Relaxed structures: InI

Hydrostatic pressure was applied to InI. The atoms and the lattice relaxed at each pressure.

InI (Cmcm), relaxed in PBEsol (VASP):
{"group": "Cmcm", "cell": {"a": 4.744, "b": 12.463, "c": 4.689}, "sites": [["I", "4c", 0, 0.145, 0.75], ["In", "4c", 0, 0.4023, 0.75]]}

InI (Cmcm), relaxed in LDA (GPAW):
{"group": "Cmcm", "cell": {"a": 4.683, "b": 12.234, "c": 4.575}, "sites": [["I", "4c", 0, 0.1456, 0.75], ["In", "4c", 0, 0.404, 0.75]]}

InI (Cmcm), at 1 GPa, relaxed in PBEsol (VASP):
{"group": "Cmcm", "cell": {"a": 4.687, "b": 12.288, "c": 4.615}, "sites": [["I", "4c", 0, 0.1454, 0.75], ["In", "4c", 0, 0.4043, 0.75]]}

InI (Cmcm), at 1 GPa, relaxed in LDA (GPAW):
{"group": "Cmcm", "cell": {"a": 4.638, "b": 12.097, "c": 4.514}, "sites": [["I", "4c", 0, 0.1457, 0.75], ["In", "4c", 0, 0.4053, 0.75]]}

InI (Cmcm), at 2 GPa, relaxed in PBEsol (VASP):
{"group": "Cmcm", "cell": {"a": 4.64, "b": 12.151, "c": 4.555}, "sites": [["I", "4c", 0, 0.1456, 0.75], ["In", "4c", 0, 0.4055, 0.75]]}

InI (Cmcm), at 2 GPa, relaxed in LDA (GPAW):
{"group": "Cmcm", "cell": {"a": 4.601, "b": 11.984, "c": 4.464}, "sites": [["I", "4c", 0, 0.1458, 0.75], ["In", "4c", 0, 0.4062, 0.75]]}

InI (Cmcm), at 3 GPa, relaxed in PBEsol (VASP):
{"group": "Cmcm", "cell": {"a": 4.602, "b": 12.04, "c": 4.505}, "sites": [["I", "4c", 0, 0.1457, 0.75], ["In", "4c", 0, 0.4062, 0.75]]}

InI (Cmcm), at 3 GPa, relaxed in LDA (GPAW):
{"group": "Cmcm", "cell": {"a": 4.568, "b": 11.887, "c": 4.42}, "sites": [["I", "4c", 0, 0.1458, 0.75], ["In", "4c", 0, 0.4067, 0.75]]}

InI (Cmcm), at 4 GPa, relaxed in PBEsol (VASP):
{"group": "Cmcm", "cell": {"a": 4.568, "b": 11.942, "c": 4.461}, "sites": [["I", "4c", 0, 0.1457, 0.75], ["In", "4c", 0, 0.4067, 0.75]]}

InI (Cmcm), at 4 GPa, relaxed in LDA (GPAW):
{"group": "Cmcm", "cell": {"a": 4.539, "b": 11.801, "c": 4.382}, "sites": [["I", "4c", 0, 0.1458, 0.75], ["In", "4c", 0, 0.4071, 0.75]]}
